Relaxed structures: RbSrCl3

In RbSrCl3, a fraction x of the Rb atoms was replaced by K. Every composition used one cell of 10 atoms with 2 of these sites, and the atoms and the lattice relaxed.

RbSrCl3 (P4/mbm), unstable to distortion according to a learned potential, relaxed in r2SCAN (VASP):
{"group": "P4/mbm", "cell": {"a": 7.714, "c": 5.714}, "sites": [["Cl", "2a", 0, 0, 0], ["Cl", "4h", 0.1712, 0.3288, 0.5], ["Rb", "2d", 0, 0.5, 0], ["Sr", "2b", 0, 0, 0.5]]}

RbSrCl3 (P4/mbm), unstable to distortion according to a learned potential, relaxed in PBE (VASP):
{"group": "P4/mbm", "cell": {"a": 7.81, "c": 5.748}, "sites": [["Cl", "2a", 0, 0, 0], ["Cl", "4h", 0.1739, 0.3261, 0.5], ["Rb", "2d", 0, 0.5, 0], ["Sr", "2b", 0, 0, 0.5]]}

KRbSr2Cl6 (Cmmm), unstable to distortion according to a learned potential, relaxed in PBE (VASP):
{"group": "Cmmm", "cell": {"a": 10.991, "b": 11.0, "c": 5.722}, "sites": [["Cl", "4e", 0.25, 0.25, 0], ["Cl", "4h", 0.1682, 0, 0.5], ["Cl", "4j", 0, 0.3284, 0.5], ["K", "2a", 0, 0, 0], ["Rb", "2b", 0, 0.5, 0], ["Sr", "4f", 0.25, 0.25, 0.5]]}

KSrCl3 (P4/mbm), unstable to distortion according to a learned potential, relaxed in r2SCAN (VASP):
{"group": "P4/mbm", "cell": {"a": 7.654, "c": 5.656}, "sites": [["Cl", "2a", 0, 0, 0], ["Cl", "4h", 0.1644, 0.3356, 0.5], ["K", "2d", 0, 0.5, 0], ["Sr", "2b", 0, 0, 0.5]]}
